Relaxed structures: TiSi2O6

A uniaxial stress strained TiSi2O6 along [010]. Positive strain is tensile. Indices refer to the conventional cell of the ordered crystal (C2). The atoms and the rest of the lattice relaxed, so that the only stress is the imposed one.

TiSi2O6 (C2), +1.2% uniaxial strain along [010], relaxed in r2SCAN (VASP):
{"group": "C2", "cell": {"a": 9.31, "b": 4.969, "c": 5.641, "beta": 90.89}, "sites": [["O", "4c", 0.0909, 0.3286, 0.2152], ["O", "4c", 0.1319, 0.7434, 0.8495], ["O", "4c", 0.2217, 0.926, 0.4357], ["Si", "4c", 0.2395, 0.2318, 0.3412], ["Ti", "2a", 0, 0.5406, 0]]}

TiSi2O6 (C2), +1.2% uniaxial strain along [010], relaxed in PBEsol (ABINIT):
{"group": "C2", "cell": {"a": 9.379, "b": 5.02, "c": 5.688, "beta": 91.21}, "sites": [["O", "4c", 0.0993, 0.3276, 0.2028], ["O", "4c", 0.1239, 0.7356, 0.8389], ["O", "4c", 0.2213, 0.9347, 0.4408], ["Si", "4c", 0.2438, 0.2345, 0.3412], ["Ti", "2a", 0, 0.5351, 0]]}

TiSi2O6 (C2), +1.2% uniaxial strain along [010], relaxed in LDA (GPAW):
{"group": "C2", "cell": {"a": 9.203, "b": 4.883, "c": 5.556, "beta": 91.08}, "sites": [["O", "4c", 0.084, 0.3333, 0.2225], ["O", "4c", 0.136, 0.7541, 0.8579], ["O", "4c", 0.2205, 0.9095, 0.4226], ["Si", "4c", 0.2366, 0.2279, 0.3402], ["Ti", "2a", 0, 0.5502, 0]]}

TiSi2O6 (C2), +2.4% uniaxial strain along [010], relaxed in r2SCAN (VASP):
{"group": "C2", "cell": {"a": 9.302, "b": 5.028, "c": 5.65, "beta": 90.69}, "sites": [["O", "4c", 0.0911, 0.3268, 0.2146], ["O", "4c", 0.1316, 0.7377, 0.8497], ["O", "4c", 0.221, 0.9339, 0.4422], ["Si", "4c", 0.2396, 0.2335, 0.3418], ["Ti", "2a", 0, 0.5361, 0]]}

TiSi2O6 (C2), +2.4% uniaxial strain along [010], relaxed in PBEsol (ABINIT):
{"group": "C2", "cell": {"a": 9.385, "b": 5.079, "c": 5.703, "beta": 91.1}, "sites": [["O", "4c", 0.1015, 0.3252, 0.1992], ["O", "4c", 0.1217, 0.7291, 0.836], ["O", "4c", 0.2207, 0.9441, 0.4483], ["Si", "4c", 0.2449, 0.2367, 0.3416], ["Ti", "2a", 0, 0.5299, 0]]}

TiSi2O6 (C2), +2.4% uniaxial strain along [010], relaxed in LDA (GPAW):
{"group": "C2", "cell": {"a": 9.153, "b": 4.941, "c": 5.559, "beta": 90.77}, "sites": [["O", "4c", 0.0817, 0.3326, 0.2249], ["O", "4c", 0.1379, 0.7485, 0.8613], ["O", "4c", 0.2189, 0.9166, 0.4287], ["Si", "4c", 0.2355, 0.2293, 0.341], ["Ti", "2a", 0, 0.5461, 0]]}

TiSi2O6 (C2), +3.6% uniaxial strain along [010], relaxed in r2SCAN (VASP):
{"group": "C2", "cell": {"a": 9.272, "b": 5.087, "c": 5.655, "beta": 90.34}, "sites": [["O", "4c", 0.0897, 0.3246, 0.2156], ["O", "4c", 0.1328, 0.7314, 0.8517], ["O", "4c", 0.2199, 0.9429, 0.4504], ["Si", "4c", 0.2389, 0.2356, 0.3423], ["Ti", "2a", 0, 0.5311, 0]]}

TiSi2O6 (C2), +3.6% uniaxial strain along [010], relaxed in PBEsol (ABINIT):
{"group": "C2", "cell": {"a": 9.383, "b": 5.139, "c": 5.717, "beta": 90.87}, "sites": [["O", "4c", 0.1031, 0.3217, 0.1959], ["O", "4c", 0.1201, 0.7218, 0.8337], ["O", "4c", 0.22, 0.9553, 0.4581], ["Si", "4c", 0.2457, 0.2393, 0.342], ["Ti", "2a", 0, 0.5237, 0]]}

TiSi2O6 (C2), +3.6% uniaxial strain along [010], relaxed in LDA (GPAW):
{"group": "C2", "cell": {"a": 9.166, "b": 4.998, "c": 5.569, "beta": 90.67}, "sites": [["O", "4c", 0.083, 0.3313, 0.2233], ["O", "4c", 0.1369, 0.7433, 0.8602], ["O", "4c", 0.2186, 0.9235, 0.4337], ["Si", "4c", 0.2361, 0.2308, 0.3416], ["Ti", "2a", 0, 0.5422, 0]]}

TiSi2O6 (C2), +3.6% uniaxial strain along [010], other dimensions held, relaxed in r2SCAN (VASP):
{"group": "C2", "cell": {"a": 9.326, "b": 5.087, "c": 5.636, "beta": 91.08}, "sites": [["O", "4c", 0.0931, 0.3256, 0.2112], ["O", "4c", 0.1299, 0.7327, 0.8466], ["O", "4c", 0.2205, 0.9401, 0.4463], ["Si", "4c", 0.2408, 0.2345, 0.3422], ["Ti", "2a", 0, 0.5342, 0]]}

TiSi2O6 (C2), +3.6% uniaxial strain along [010], other dimensions held, relaxed in PBEsol (ABINIT):
{"group": "C2", "cell": {"a": 9.386, "b": 5.139, "c": 5.68, "beta": 91.36}, "sites": [["O", "4c", 0.1022, 0.3236, 0.1974], ["O", "4c", 0.1209, 0.7248, 0.8343], ["O", "4c", 0.2202, 0.9501, 0.4527], ["Si", "4c", 0.2455, 0.2375, 0.3423], ["Ti", "2a", 0, 0.528, 0]]}

TiSi2O6 (C2), +3.6% uniaxial strain along [010], other dimensions held, relaxed in LDA (GPAW):
{"group": "C2", "cell": {"a": 9.223, "b": 4.998, "c": 5.551, "beta": 91.22}, "sites": [["O", "4c", 0.0855, 0.332, 0.2205], ["O", "4c", 0.1352, 0.7438, 0.857], ["O", "4c", 0.2189, 0.9219, 0.4311], ["Si", "4c", 0.2374, 0.23, 0.3413], ["Ti", "2a", 0, 0.5445, 0]]}
